Relaxed structures: TaCoSi

In TaCoSi, one Ta atom in 8 was replaced by Ti, Nb or Hf. All runs used one cell of 24 atoms, in which the atoms and the lattice relaxed.

TaCoSi (Pnma), relaxed in HSE06:
{"group": "Pnma", "cell": {"a": 6.17, "b": 3.624, "c": 6.941}, "sites": [["Co", "4c", 0.1385, 0.75, 0.5638], ["Si", "4c", 0.2239, 0.25, 0.3844], ["Ta", "4c", 0.0181, 0.75, 0.1804]]}

Ti substituting for Ta in TaCoSi (Pnma), 1 in 8, relaxed in r2SCAN:
24
Lattice="-6.1727 3.6326 0.0008 6.1727 3.6326 -0.0008 0.001 3.6326 -6.9578" pbc="T T T"
Co -2.217 8.173 -6.515
Co 3.961 8.173 -6.515
Si 1.708 8.173 -6.154
Si 1.7 4.541 -6.141
Ta -0.121 6.369 -5.706
Ta -0.121 9.978 -5.706
Ta -3.201 6.349 -4.735
Ta 2.971 6.365 -4.735
Si -1.373 4.541 -4.293
Si -1.401 8.173 -4.262
Co 0.879 4.541 -3.918
Co 0.861 8.173 -3.923
Co -0.863 2.73 -3.035
Co -0.863 6.352 -3.035
Si 1.4 2.734 -2.664
Si 1.4 6.347 -2.664
Ta -2.971 4.541 -2.23
Ti 3.199 4.541 -2.208
Ta 0.117 0.908 -1.26
Ta 0.109 4.541 -1.252
Si -1.711 2.715 -0.824
Si -1.711 6.366 -0.824
Co -3.957 2.729 -0.446
Co 2.216 2.72 -0.447

Ti substituting for Ta in TaCoSi (Pnma), 1 in 8, relaxed in PBEsol:
24
Lattice="-6.1491 3.6236 0.0017 6.1491 3.6236 -0.0017 0.0019 3.6236 -6.9466" pbc="T T T"
Co -2.201 8.153 -6.507
Co 3.953 8.153 -6.508
Si 1.692 4.529 -6.126
Si 1.701 8.153 -6.139
Ta -0.125 6.354 -5.699
Ta -0.125 9.952 -5.699
Ta -3.193 6.334 -4.724
Ta 2.956 6.348 -4.726
Si -1.369 4.529 -4.293
Si -1.397 8.153 -4.258
Co 0.882 4.529 -3.911
Co 0.866 8.153 -3.913
Co -0.865 2.723 -3.032
Co -0.865 6.336 -3.032
Si 1.398 2.729 -2.653
Si 1.398 6.33 -2.653
Ta -2.954 4.529 -2.228
Ti 3.192 4.529 -2.208
Ta 0.122 0.906 -1.258
Ta 0.112 4.529 -1.248
Si -1.704 2.706 -0.829
Si -1.704 6.352 -0.829
Co -3.949 2.723 -0.442
Co 2.2 2.713 -0.443

Ti substituting for Ta in TaCoSi (Pnma), 1 in 8, relaxed in HSE06:
24
Lattice="-6.1679 3.6229 0.0004 6.1679 3.6229 -0.0004 0.0005 3.6229 -6.9236" pbc="T T T"
Co -2.231 8.152 -6.485
Co 3.945 8.152 -6.485
Si 1.701 4.529 -6.124
Si 1.71 8.152 -6.134
Ta -0.113 6.352 -5.674
Ta -0.113 9.951 -5.674
Ta -3.191 6.334 -4.714
Ta 2.977 6.347 -4.715
Si -1.368 4.529 -4.261
Si -1.398 8.152 -4.227
Co 0.866 4.529 -3.897
Co 0.848 8.152 -3.903
Co -0.851 2.722 -3.022
Co -0.851 6.335 -3.022
Si 1.396 2.728 -2.66
Si 1.396 6.329 -2.66
Ta -2.98 4.529 -2.216
Ti 3.189 4.529 -2.19
Ta 0.109 0.906 -1.258
Ta 0.102 4.529 -1.25
Si -1.712 2.708 -0.81
Si -1.712 6.349 -0.81
Co -3.94 2.72 -0.446
Co 2.228 2.715 -0.446

Nb substituting for Ta in TaCoSi (Pnma), 1 in 8, relaxed in r2SCAN:
24
Lattice="-6.1836 3.6316 0.0003 6.1836 3.6316 -0.0003 0.0004 3.6316 -6.9754" pbc="T T T"
Co -2.222 8.171 -6.527
Co 3.961 8.171 -6.523
Si 1.704 4.539 -6.158
Si 1.705 8.171 -6.164
Ta -0.12 6.356 -5.721
Ta -0.12 9.986 -5.721
Ta -3.21 6.354 -4.744
Ta 2.973 6.356 -4.745
Si -1.388 4.539 -4.303
Si -1.386 8.171 -4.302
Co 0.865 4.539 -3.939
Co 0.871 8.171 -3.935
Co -0.864 2.726 -3.044
Co -0.864 6.352 -3.044
Si 1.389 2.726 -2.671
Si 1.389 6.353 -2.671
Ta -2.972 4.539 -2.231
Nb 3.212 4.539 -2.236
Ta 0.12 0.908 -1.256
Ta 0.117 4.539 -1.256
Si -1.707 2.722 -0.817
Si -1.707 6.357 -0.817
Co -3.963 2.728 -0.439
Co 2.221 2.719 -0.44

Nb substituting for Ta in TaCoSi (Pnma), 1 in 8, relaxed in PBEsol:
24
Lattice="-6.161 3.6228 0.0006 6.161 3.6228 -0.0006 0.0007 3.6228 -6.9626" pbc="T T T"
Co -2.208 8.151 -6.517
Co 3.953 8.151 -6.515
Si 1.695 4.528 -6.143
Si 1.698 8.151 -6.148
Ta -0.123 6.341 -5.712
Ta -0.123 9.961 -5.712
Ta -3.203 6.339 -4.734
Ta 2.958 6.34 -4.734
Si -1.384 4.528 -4.3
Si -1.383 8.151 -4.296
Co 0.869 4.528 -3.93
Co 0.874 8.151 -3.925
Co -0.866 2.72 -3.041
Co -0.866 6.337 -3.041
Si 1.387 2.72 -2.661
Si 1.387 6.336 -2.661
Ta -2.957 4.528 -2.228
Nb 3.204 4.528 -2.233
Ta 0.124 0.906 -1.253
Ta 0.121 4.528 -1.252
Si -1.699 2.715 -0.821
Si -1.699 6.342 -0.821
Co -3.954 2.721 -0.436
Co 2.207 2.713 -0.437

Nb substituting for Ta in TaCoSi (Pnma), 1 in 8, relaxed in HSE06:
24
Lattice="-6.1727 3.6235 0.0008 6.1727 3.6235 -0.0008 0.0009 3.6235 -6.9431" pbc="T T T"
Co -2.229 8.153 -6.498
Co 3.943 8.153 -6.495
Si 1.704 4.529 -6.141
Si 1.706 8.153 -6.145
Ta -0.112 6.343 -5.692
Ta -0.112 9.963 -5.692
Ta -3.197 6.341 -4.725
Ta 2.976 6.341 -4.726
Si -1.382 4.529 -4.274
Si -1.38 8.153 -4.27
Co 0.853 4.529 -3.919
Co 0.858 8.153 -3.915
Co -0.851 2.72 -3.031
Co -0.851 6.339 -3.031
Si 1.385 2.722 -2.667
Si 1.385 6.337 -2.667
Ta -2.973 4.529 -2.217
Nb 3.2 4.529 -2.223
Ta 0.112 0.906 -1.255
Ta 0.108 4.529 -1.253
Si -1.708 2.714 -0.804
Si -1.708 6.344 -0.804
Co -3.944 2.721 -0.436
Co 2.229 2.714 -0.437

Hf substituting for Ta in TaCoSi (Pnma), 1 in 8, relaxed in r2SCAN:
24
Lattice="-6.2011 3.6472 -0.0068 6.2011 3.6472 0.0068 -0.0077 3.6472 -6.9862" pbc="T T T"
Co -2.243 8.206 -6.543
Co 3.981 8.206 -6.525
Si 1.707 8.206 -6.2
Si 1.705 4.559 -6.14
Ta -0.116 6.385 -5.725
Ta -0.116 10.027 -5.725
Ta -3.221 6.353 -4.769
Ta 2.98 6.412 -4.762
Si -1.377 4.559 -4.302
Si -1.406 8.206 -4.336
Co 0.849 8.206 -3.957
Co 0.875 4.559 -3.921
Co -0.879 2.734 -3.052
Co -0.879 6.384 -3.052
Si 1.369 2.71 -2.691
Si 1.369 6.408 -2.691
Ta -2.992 4.559 -2.243
Hf 3.206 4.559 -2.207
Ta 0.109 4.559 -1.267
Ta 0.125 0.912 -1.239
Si -1.697 2.75 -0.801
Si -1.697 6.367 -0.801
Co 2.227 2.711 -0.441
Co -3.974 2.759 -0.448

Hf substituting for Ta in TaCoSi (Pnma), 1 in 8, relaxed in PBEsol:
24
Lattice="-6.178 3.638 -0.0065 6.178 3.638 0.0065 -0.0073 3.638 -6.974" pbc="T T T"
Co -2.228 8.186 -6.534
Co 3.974 8.186 -6.515
Si 1.7 8.186 -6.185
Si 1.698 4.548 -6.123
Ta -0.12 6.37 -5.716
Ta -0.12 10.001 -5.716
Ta -3.213 6.337 -4.758
Ta 2.965 6.396 -4.751
Si -1.374 4.548 -4.299
Si -1.402 8.186 -4.333
Co 0.877 4.548 -3.912
Co 0.853 8.186 -3.949
Co -0.881 2.727 -3.048
Co -0.881 6.368 -3.048
Si 1.367 2.704 -2.68
Si 1.367 6.391 -2.68
Ta -2.975 4.548 -2.241
Hf 3.199 4.548 -2.207
Ta 0.111 4.548 -1.264
Ta 0.13 0.91 -1.236
Si -1.691 2.742 -0.805
Si -1.691 6.353 -0.805
Co 2.212 2.704 -0.438
Co -3.966 2.754 -0.445

Hf substituting for Ta in TaCoSi (Pnma), 1 in 8, relaxed in HSE06:
24
Lattice="-6.1977 3.6392 -0.0075 6.1977 3.6392 0.0075 -0.0085 3.6392 -6.9556" pbc="T T T"
Co -2.256 8.188 -6.516
Co 3.964 8.188 -6.498
Si 1.705 8.188 -6.181
Si 1.707 4.549 -6.125
Ta -0.109 6.37 -5.696
Ta -0.109 10.006 -5.696
Ta -3.213 6.337 -4.753
Ta 2.985 6.4 -4.745
Si -1.373 4.549 -4.269
Si -1.405 8.188 -4.305
Co 0.864 4.549 -3.902
Co 0.834 8.188 -3.94
Co -0.865 2.729 -3.042
Co -0.865 6.369 -3.042
Si 1.364 2.702 -2.691
Si 1.364 6.396 -2.691
Ta -3.002 4.549 -2.231
Hf 3.194 4.549 -2.187
Ta 0.106 4.549 -1.266
Ta 0.118 0.91 -1.236
Si -1.696 2.747 -0.787
Si -1.696 6.351 -0.787
Co 2.241 2.708 -0.436
Co -3.957 2.751 -0.444
